Crystal record: Y2IrSi (Amm2)

The starting structure is a calculated one from the Alexandria database (agm003192585).

How was it computed?
r2SCAN: meta-GGA DFT (our DFT code), gave the structure
HSE06: hybrid DFT (our DFT code), relaxed for itself

Computing times, on virtual CPUs of a shared AMD EPYC server
Method | k-points | One run
r2SCAN (our DFT code) | 10×10×10 | 54 s on 1 CPU
mBEEF (VASP) | 10×10×10 | not given
r2SCAN+rVV10 (VASP) | 10×10×10 | not given
HSE06 (our DFT code) | 8×8×8 | 60 s on 4 CPUs
HISS (our DFT code) | 8×8×8 | 67 s on 4 CPUs
One run is the wall time to compute the 4-atom cell from scratch, at fixed geometry with those k-points, plus any analysis of its bands, orbitals and charges, which differs between methods.

The plasma energy is the unscreened one, from the bands' slopes on the Fermi surface, which was sampled on a fine grid of its own, and not on the k-mesh. It is not the plasmon's energy, which is shifted by transitions between bands. Among metals that have been measured, Drude fits to optical data mostly come within 10% of such values for simple and noble metals. They are up to about 40% lower for transition metals and their compounds, and lower still for strongly correlated ones. The mean over directions is a root mean square. Spin-orbit coupling can matter with Ir: in tests on metals with 5d elements, it lowered the plasma energy by 5% typically and 17% at most. The resistivity is only the part that phonons cause in a perfect, ordered crystal, by the Boltzmann equation with harmonic phonons and no thermal expansion. In tests, half of 74 compounds measured 1.1 to 2 times r2SCAN's value, or 1.2 to 2.1 times PBEsol's, in part from their defects. A quarter measured more, carbides often several times as much, and a few about a third less than was computed. Spin-orbit coupling is left out, and can matter with Ir: in tests with Ta, W, Re, Ir and Pt, leaving it out put the resistivity 4 to 36% low. The mean over directions is the inverse of the mean conductivity, and is near a polycrystal's value. HSE06 tends to make a metal's bands too wide and its moments too large, so a GGA is often nearer to measurement.

Where are the atoms?
data_Y2IrSi
_symmetry_space_group_name_H-M 'Amm2'
_symmetry_Int_Tables_number 38
_cell_length_a 3.935
_cell_length_b 4.2
_cell_length_c 10.641
_cell_angle_alpha 90
_cell_angle_beta 90
_cell_angle_gamma 90
loop_
_atom_site_label
_atom_site_fract_x
_atom_site_fract_y
_atom_site_fract_z
Si1 0.5 0 0.4222
Y1 0 0 0.0002
Y2 0.5 0 0.7177
Ir1 0 0 0.2825

What does the calculation predict?
Formation energy (eV/atom): r2SCAN gives −0.950, HSE06 gives −0.967
Volume per atom (Å³): r2SCAN gives 21.99, HSE06 gives 21.97
Resistivity from phonons at 300 K (mean over directions), in μΩ cm: r2SCAN gives 68.0
Drude plasma energy (mean over directions), in eV: r2SCAN gives 3.10

It has no band gap in r2SCAN. It has none in HSE06 or HISS either.

What is known of its stability?
At 0 K, r2SCAN finds no imaginary vibration in a supercell of 108 atoms.